Relaxed structures: Fe2PtNi

Biaxial strain was applied to Fe2PtNi in the (010) plane. Positive strain is tensile. Indices refer to the conventional cell of the ordered crystal (Cmmm). On the tetragonal axes of the simpler crystal in which Ni and Pt aren't told apart, (010) is of the type {001}. The atoms and the rest of the lattice relaxed, so that the only stress is the imposed one.

Fe2PtNi (Cmmm), spin-polarized, relaxed in LDA (our DFT code):
{"group": "Cmmm", "cell": {"a": 5.069, "b": 7.232, "c": 2.579}, "sites": [["Fe", "4e", 0.25, 0.25, 0], ["Ni", "2c", 0, 0.5, 0.5], ["Pt", "2d", 0, 0, 0.5]]}

Fe2PtNi (Cmmm), -3% biaxial strain in the (010) plane, spin-polarized, relaxed in PBEsol (VASP):
{"group": "Cmmm", "cell": {"a": 4.971, "b": 7.519, "c": 2.53}, "sites": [["Fe", "4e", 0.25, 0.25, 0], ["Ni", "2c", 0, 0.5, 0.5], ["Pt", "2d", 0, 0, 0.5]]}

Fe2PtNi (Cmmm), -1.5% biaxial strain in the (010) plane, spin-polarized, relaxed in PBEsol (VASP):
{"group": "Cmmm", "cell": {"a": 5.048, "b": 7.415, "c": 2.569}, "sites": [["Fe", "4e", 0.25, 0.25, 0], ["Ni", "2c", 0, 0.5, 0.5], ["Pt", "2d", 0, 0, 0.5]]}

Fe2PtNi (Cmmm), +1.5% biaxial strain in the (010) plane, spin-polarized, relaxed in PBEsol (VASP):
{"group": "Cmmm", "cell": {"a": 5.202, "b": 7.202, "c": 2.647}, "sites": [["Fe", "4e", 0.25, 0.25, 0], ["Ni", "2c", 0, 0.5, 0.5], ["Pt", "2d", 0, 0, 0.5]]}

Fe2PtNi (Cmmm), +3% biaxial strain in the (010) plane, spin-polarized, relaxed in PBEsol (VASP):
{"group": "Cmmm", "cell": {"a": 5.278, "b": 7.089, "c": 2.686}, "sites": [["Fe", "4e", 0.25, 0.25, 0], ["Ni", "2c", 0, 0.5, 0.5], ["Pt", "2d", 0, 0, 0.5]]}

Fe2PtNi (Cmmm), +3% biaxial strain in the (010) plane, spin-polarized, relaxed in LDA (our DFT code):
{"group": "Cmmm", "cell": {"a": 5.222, "b": 7.018, "c": 2.656}, "sites": [["Fe", "4e", 0.25, 0.25, 0], ["Ni", "2c", 0, 0.5, 0.5], ["Pt", "2d", 0, 0, 0.5]]}

Fe2PtNi (Cmmm), +3% biaxial strain in the (010) plane, other dimensions held, spin-polarized, relaxed in PBEsol (VASP):
{"group": "Cmmm", "cell": {"a": 5.278, "b": 7.31, "c": 2.686}, "sites": [["Fe", "4e", 0.25, 0.25, 0], ["Ni", "2c", 0, 0.5, 0.5], ["Pt", "2d", 0, 0, 0.5]]}
